Relaxed structures: BaBiO3

In BaBiO3, every Bi atom was replaced by Y or Pb. Each began in the structure of BaBiO3, and the atoms and the lattice relaxed within its symmetry.

BaBiO3 (C2/m), relaxed in r2SCAN (VASP):
{"group": "C2/m", "cell": {"a": 10.657, "b": 6.161, "c": 6.216, "beta": 125.35}, "sites": [["Ba", "4i", 0.249, 0, 0.7422], ["Bi", "2a", 0, 0, 0], ["Bi", "2d", 0, 0.5, 0.5], ["O", "4i", 0.2405, 0.5, 0.8141], ["O", "8j", 0.0405, 0.2568, 0.301]]}

BaBiO3 (C2/m), relaxed in AM05 (SIESTA):
{"group": "C2/m", "cell": {"a": 10.712, "b": 6.185, "c": 6.263, "beta": 125.21}, "sites": [["Ba", "4i", 0.2487, 0, 0.738], ["Bi", "2a", 0, 0, 0], ["Bi", "2d", 0, 0.5, 0.5], ["O", "4i", 0.2418, 0.5, 0.827], ["O", "8j", 0.0495, 0.2546, 0.3085]]}

BaYO3 (Imma), relaxed in r2SCAN (VASP):
{"group": "Imma", "cell": {"a": 6.141, "b": 8.76, "c": 6.245}, "sites": [["Ba", "4e", 0, 0.25, 0.5093], ["O", "4e", 0, 0.25, 0.0842], ["O", "8g", 0.25, 0.0484, 0.75], ["Y", "4a", 0, 0, 0]]}

BaYO3 (Imma), relaxed in AM05 (SIESTA):
{"group": "Imma", "cell": {"a": 6.124, "b": 8.74, "c": 6.223}, "sites": [["Ba", "4e", 0, 0.25, 0.4904], ["O", "4e", 0, 0.25, 0.9188], ["O", "8g", 0.25, 0.0472, 0.25], ["Y", "4a", 0, 0, 0]]}

BaPbO3 (Imma), relaxed in AM05 (SIESTA):
{"group": "Imma", "cell": {"a": 6.084, "b": 8.638, "c": 6.201}, "sites": [["Ba", "4e", 0, 0.25, 0.5088], ["O", "4e", 0, 0.25, 0.0795], ["O", "8g", 0.25, 0.0481, 0.75], ["Pb", "4a", 0, 0, 0]]}
